Orthorhombic PrCo8P5 from first principles

The starting structure is Materials Project mp-1193900.

Method
VASP relaxed the atoms and the lattice in PBE, with PBE PAW potentials (P, Co, Pr_3), a 520 eV cutoff, Gaussian smearing of 0.1 eV and 8×3×3 k-points along the computed cell's own vectors. The spins are collinear and spin–orbit coupling is left out, so no moment has an orbital part. An atom's moment is the part within a sphere round it, so the atoms' moments needn't add up to the cell's.

Computing times, on virtual CPUs of a shared server
Method | k-points | Work | Runs | Total CPU time
PBE (VASP) | 8×3×3 | 1 cell of 28 atoms, relaxed | 2 | 4.6 h
A total includes any relaxation, mostly from another method's geometry, and further runs for band edges, spin states, other properties or references, whose cells and meshes can differ.

The 4f electrons of Pr are frozen in the core, as in Pr³⁺, so no computed moment includes theirs. By Hund's rules the free ion has 3.2 μB, from spin and orbit together, and a crystal's field can lower that. The PBE formation energy is against the pure elements, each relaxed by the same method, and has no fitted corrections. In a test on known compounds, such values lay typically 0.05 eV per atom from measured enthalpies, and over 0.18 in one case of ten. It doesn't show whether the crystal is stable against other compounds.

Structure
The crystal is orthorhombic, Pmmn (No. 59, origin choice 1), with a = 3.554 Å, b = 10.436 Å, c = 9.241 Å. These and the sites are of the conventional cell, and the computed one has 28 atoms.

Element | Site | Position | Spin moment in PBE, without the 4f electrons of Pr (μB)
P | 4e | 0, 0.3803, 0.9329 | 0.00
P | 4e | 0, 0.3072, 0.3390 | 0.00
P | 2a | 0, 0, 0.3852 | 0.00
Co | 4e | 0, 0.1671, 0.5212 | 0.00
Co | 4e | 0, 0.2458, 0.1106 | 0.04
Co | 4e | 0, 0.3594, 0.6968 | 0.04
Co | 2a | 0, 0, 0.1505 | 0.05
Co | 2b | 0, 1/2, 0.4534 | 0.02
Pr | 2a | 0, 0, 0.8222 | 0.01

Results
Net spin moment of the 28-atom cell, without the 4f electrons of Pr: PBE gives 0.47 μB
Formation energy: PBE gives −0.722 eV/atom
Volume: PBE gives 12.24 Å³ per atom

In PBE the state given has no atom with a moment of 0.1 μB or more, and no gap or one of under 0.1 eV. Its spins started with sizes of 2.5 μB on Co. The crystal was relaxed from a start with parallel spins. No antiparallel start was tried, and one might keep its moments. The relaxation kept the symmetry of the atoms and their starting spins. Any distortions of under 0.02 Å were then averaged out.